Relaxed structures: PrHg2Cd

The amount of Al in PrHg2Cd was varied, by putting it in place of one Hg atom in cells of 32, 16 and 8 atoms. In each cell the atoms and the lattice relaxed.

PrHg2Cd (Fm-3m), spin-polarized, not the ground state, relaxed in PBEsol (VASP):
{"group": "Fm-3m", "cell": {"a": 7.202}, "sites": [["Cd", "4b", 0, 0, 0.5], ["Hg", "8c", 0.25, 0.25, 0.25], ["Pr", "4a", 0, 0, 0]]}

Al substituting for Hg in PrHg2Cd (Fm-3m), 12.5% Al, spin-polarized, not the ground state, relaxed in PBEsol (VASP):
{"group": "P-43m", "cell": {"a": 7.174}, "sites": [["Al", "1a", 0, 0, 0], ["Cd", "4e", 0.2455, 0.2455, 0.2455], ["Hg", "1b", 0.5, 0.5, 0.5], ["Hg", "3c", 0, 0.5, 0.5], ["Hg", "3d", 0, 0, 0.5], ["Pr", "4e", 0.2491, 0.2491, 0.7509]]}

Al substituting for Hg in PrHg2Cd (Fm-3m), 25% Al, spin-polarized, not the ground state, relaxed in PBEsol (VASP):
8
Lattice="-3.5688 0 3.5688 -3.5688 0 -3.5688 0 -7.172 0" pbc="T T T"
Al -1.784 -5.379 -1.784
Hg -1.784 -1.793 -1.784
Pr 0 -7.159 0
Cd -3.569 -7.112 0
Pr -3.569 -3.599 0
Cd 0 -3.646 0
Hg -1.784 -5.379 1.784
Hg -1.784 -1.793 1.784
